Relaxed structures: ScAl3N4

In ScAl3N4, every Al atom was replaced by B or In. Each began in the structure of ScAl3N4, and the atoms and the lattice relaxed within its symmetry.

ScAl3N4 (P-43m), relaxed in SG4 (VASP):
{"group": "P-43m", "cell": {"a": 4.491}, "sites": [["Al", "3d", 0, 0, 0.5], ["N", "4e", 0.2371, 0.2371, 0.2371], ["Sc", "1b", 0.5, 0.5, 0.5]]}

ScAl3N4 (P-43m), relaxed in SCAN (VASP):
{"group": "P-43m", "cell": {"a": 4.495}, "sites": [["Al", "3d", 0, 0, 0.5], ["N", "4e", 0.2361, 0.2361, 0.2361], ["Sc", "1b", 0.5, 0.5, 0.5]]}

ScB3N4 (P-43m), relaxed in SG4 (VASP):
{"group": "P-43m", "cell": {"a": 3.948}, "sites": [["B", "3d", 0, 0, 0.5], ["N", "4e", 0.2192, 0.2192, 0.2192], ["Sc", "1b", 0.5, 0.5, 0.5]]}

ScIn3N4 (P-43m), relaxed in HSE06 (VASP):
{"group": "P-43m", "cell": {"a": 4.957}, "sites": [["In", "3d", 0, 0, 0.5], ["N", "4e", 0.2552, 0.2552, 0.2552], ["Sc", "1b", 0.5, 0.5, 0.5]]}

ScIn3N4 (P-43m), relaxed in PBEsol (GPAW):
{"group": "P-43m", "cell": {"a": 4.943}, "sites": [["In", "3d", 0, 0, 0.5], ["N", "4e", 0.2559, 0.2559, 0.2559], ["Sc", "1b", 0.5, 0.5, 0.5]]}

ScIn3N4 (P-43m), relaxed in SG4 (VASP):
{"group": "P-43m", "cell": {"a": 4.948}, "sites": [["In", "3d", 0, 0, 0.5], ["N", "4e", 0.2561, 0.2561, 0.2561], ["Sc", "1b", 0.5, 0.5, 0.5]]}

ScIn3N4 (P-43m), relaxed in LDA (Quantum ESPRESSO):
{"group": "P-43m", "cell": {"a": 4.897}, "sites": [["In", "3d", 0, 0, 0.5], ["N", "4e", 0.2556, 0.2556, 0.2556], ["Sc", "1b", 0.5, 0.5, 0.5]]}

ScIn3N4 (P-43m), relaxed in SCAN (VASP):
{"group": "P-43m", "cell": {"a": 4.961}, "sites": [["In", "3d", 0, 0, 0.5], ["N", "4e", 0.2552, 0.2552, 0.2552], ["Sc", "1b", 0.5, 0.5, 0.5]]}
